Relaxed structures: Pd3Te2

Films of Pd3Te2 with (110) faces were cut to different thicknesses. Each has the bulk's composition, and bare surfaces. The in-plane lattice was held at the bulk's, and all atoms relaxed.

The (110) surface of Pd3Te2 (Cmcm), 3.7 Å film, relaxed in r2SCAN:
10
Lattice="7.9494 0 0 0 6.6844 0 0 0 16.4669" pbc="T T F"
Te 1.987 2.581 6.828
Pd 4.584 1.208 7.514
Pd 7.34 1.208 7.514
Pd 1.987 0.449 8.202
Te 0 5.514 8.233
Te 3.975 5.514 8.233
Pd 5.962 3.894 8.264
Pd 0.609 3.135 8.953
Pd 3.365 3.135 8.953
Te 5.962 1.762 9.638

The (110) surface of Pd3Te2 (Cmcm), 3.7 Å film, relaxed in PBEsol:
10
Lattice="7.8932 0 0 0 6.5567 0 0 0 16.4669" pbc="T T F"
Te 1.973 2.64 6.877
Pd 4.541 1.221 7.444
Pd 7.299 1.221 7.444
Pd 1.973 0.48 8.208
Te 0 5.408 8.233
Te 3.947 5.408 8.233
Pd 5.92 3.78 8.259
Pd 0.595 3.039 9.023
Pd 3.352 3.039 9.023
Te 5.92 1.62 9.59

The (110) surface of Pd3Te2 (Cmcm), 7.4 Å film, relaxed in r2SCAN:
20
Lattice="7.9494 0 0 0 6.6844 0 0 0 20.1737" pbc="T T F"
Te 1.987 2.528 7.03
Pd 4.389 1.319 7.397
Pd 7.535 1.319 7.397
Pd 1.987 6.623 7.416
Te 4.16 5.551 8.285
Te 7.765 5.551 8.285
Te 5.962 1.908 9.332
Pd 0.554 3.14 9.407
Pd 3.42 3.14 9.407
Pd 1.987 5.463 10.049
Pd 5.962 4.394 10.125
Pd 4.529 0.032 10.767
Pd 7.395 0.032 10.767
Te 1.987 1.264 10.842
Te 0.185 4.305 11.889
Te 3.79 4.305 11.889
Pd 0.414 1.853 12.776
Pd 3.561 1.853 12.776
Pd 5.962 3.234 12.758
Te 5.962 0.644 13.144

The (110) surface of Pd3Te2 (Cmcm), 7.4 Å film, relaxed in PBEsol:
20
Lattice="7.8932 0 0 0 6.5567 0 0 0 20.1737" pbc="T T F"
Te 1.973 2.528 7.07
Pd 4.368 1.322 7.388
Pd 7.471 1.322 7.388
Pd 1.973 6.514 7.451
Te 4.151 5.444 8.287
Te 7.689 5.444 8.287
Te 5.92 1.869 9.34
Pd 0.537 3.055 9.419
Pd 3.409 3.055 9.419
Pd 1.973 5.344 10.032
Pd 5.92 4.324 10.142
Pd 4.484 0.057 10.755
Pd 7.356 0.057 10.755
Te 1.973 1.243 10.834
Te 0.204 4.224 11.887
Te 3.742 4.224 11.887
Pd 5.92 3.154 12.723
Pd 0.422 1.789 12.785
Pd 3.525 1.789 12.785
Te 5.92 0.584 13.104

The (110) surface of Pd3Te2 (Cmcm), 11.1 Å film, relaxed in r2SCAN:
30
Lattice="7.9494 0 0 0 6.6844 0 0 0 23.8804" pbc="T T F"
Te 1.987 2.557 7.013
Pd 4.403 1.287 7.364
Pd 7.521 1.287 7.364
Pd 1.987 0.032 7.561
Te 4.121 5.49 8.249
Te 7.803 5.49 8.249
Te 5.962 1.979 9.271
Pd 0.578 3.083 9.367
Pd 3.396 3.083 9.367
Pd 5.962 4.483 10.033
Pd 1.987 5.435 10.155
Pd 4.519 0.172 10.688
Pd 7.405 0.172 10.688
Te 1.987 1.264 10.964
Te 0 4.343 11.94
Te 3.975 4.343 11.94
Te 5.962 0.737 12.916
Pd 0.544 1.829 13.192
Pd 3.43 1.829 13.192
Pd 5.962 3.251 13.725
Pd 1.987 4.203 13.847
Pd 4.553 5.603 14.513
Pd 7.371 5.603 14.513
Te 1.987 0.022 14.609
Te 0.146 3.196 15.631
Te 3.829 3.196 15.631
Pd 5.962 1.969 16.319
Pd 0.429 0.715 16.516
Pd 3.546 0.715 16.516
Te 5.962 6.129 16.868

The (110) surface of Pd3Te2 (Cmcm), 11.1 Å film, relaxed in PBEsol:
30
Lattice="7.8932 0 0 0 6.5567 0 0 0 23.8804" pbc="T T F"
Te 1.973 2.609 7.059
Pd 4.39 1.307 7.358
Pd 7.45 1.307 7.358
Pd 1.973 0.136 7.718
Te 4.098 5.395 8.255
Te 7.742 5.395 8.255
Te 5.92 1.97 9.279
Pd 0.565 2.995 9.407
Pd 3.382 2.995 9.407
Pd 5.92 4.454 10.042
Pd 1.973 5.317 10.181
Pd 4.462 0.216 10.683
Pd 7.378 0.216 10.683
Te 1.973 1.249 10.987
Te 0 4.26 11.94
Te 3.947 4.26 11.94
Te 5.92 0.714 12.894
Pd 0.515 1.747 13.197
Pd 3.432 1.747 13.197
Pd 5.92 3.203 13.7
Pd 1.973 4.066 13.838
Pd 4.512 5.525 14.474
Pd 7.328 5.525 14.474
Te 1.973 6.55 14.601
Te 0.151 3.125 15.626
Te 3.795 3.125 15.626
Pd 5.92 1.827 16.163
Pd 0.443 0.656 16.522
Pd 3.503 0.656 16.522
Te 5.92 5.911 16.821

The (110) surface of Pd3Te2 (Cmcm), 14.8 Å film, relaxed in r2SCAN:
40
Lattice="7.9494 0 0 0 6.6844 0 0 0 27.5872" pbc="T T F"
Te 1.987 2.475 6.993
Pd 4.398 1.242 7.333
Pd 7.526 1.242 7.333
Pd 1.987 6.619 7.502
Te 4.143 5.47 8.262
Te 7.781 5.47 8.262
Te 5.962 1.972 9.237
Pd 0.576 3.052 9.338
Pd 3.398 3.052 9.338
Pd 5.962 4.431 10.119
Pd 1.987 5.412 10.122
Pd 4.515 0.15 10.652
Pd 7.409 0.15 10.652
Te 1.987 1.258 10.925
Te 0.08 4.333 11.957
Te 3.895 4.333 11.957
Te 5.962 0.792 12.878
Pd 0.557 1.781 13.156
Pd 3.418 1.781 13.156
Pd 5.962 3.357 13.575
Pd 1.987 4.158 14.012
Pd 4.532 5.734 14.431
Pd 7.392 5.734 14.431
Te 1.987 0.039 14.709
Te 4.055 3.182 15.63
Te 7.87 3.182 15.63
Te 5.962 6.257 16.662
Pd 0.54 0.681 16.935
Pd 3.434 0.681 16.935
Pd 5.962 2.104 17.465
Pd 1.987 3.084 17.468
Pd 4.551 4.464 18.249
Pd 7.373 4.464 18.249
Te 1.987 5.544 18.35
Te 0.168 2.045 19.325
Te 3.806 2.045 19.325
Pd 5.962 0.897 20.085
Pd 0.423 6.274 20.254
Pd 3.551 6.274 20.254
Te 5.962 5.041 20.594

The (110) surface of Pd3Te2 (Cmcm), 14.8 Å film, relaxed in PBEsol:
40
Lattice="7.8932 0 0 0 6.5567 0 0 0 27.5872" pbc="T T F"
Te 1.973 2.501 7.064
Pd 4.376 1.257 7.356
Pd 7.464 1.257 7.356
Pd 1.973 6.539 7.588
Te 4.129 5.37 8.288
Te 7.711 5.37 8.288
Te 5.92 1.964 9.265
Pd 0.56 2.965 9.402
Pd 3.386 2.965 9.402
Pd 1.973 5.3 10.14
Pd 5.92 4.396 10.174
Pd 4.459 0.197 10.66
Pd 7.381 0.197 10.66
Te 1.973 1.241 10.96
Te 0.102 4.261 11.969
Te 3.845 4.261 11.969
Te 5.92 0.777 12.864
Pd 0.534 1.724 13.169
Pd 3.412 1.724 13.169
Pd 5.92 3.318 13.551
Pd 1.973 4.054 14.037
Pd 4.481 5.647 14.418
Pd 7.359 5.647 14.418
Te 1.973 0.038 14.723
Te 4.048 3.111 15.618
Te 7.792 3.111 15.618
Te 5.92 6.131 16.627
Pd 0.512 0.618 16.927
Pd 3.435 0.618 16.927
Pd 5.92 2.071 17.447
Pd 1.973 2.976 17.413
Pd 4.507 4.407 18.185
Pd 7.333 4.407 18.185
Te 1.973 5.408 18.322
Te 0.182 2.001 19.299
Te 3.764 2.001 19.299
Pd 5.92 0.833 19.999
Pd 0.429 6.114 20.231
Pd 3.517 6.114 20.231
Te 5.92 4.871 20.523
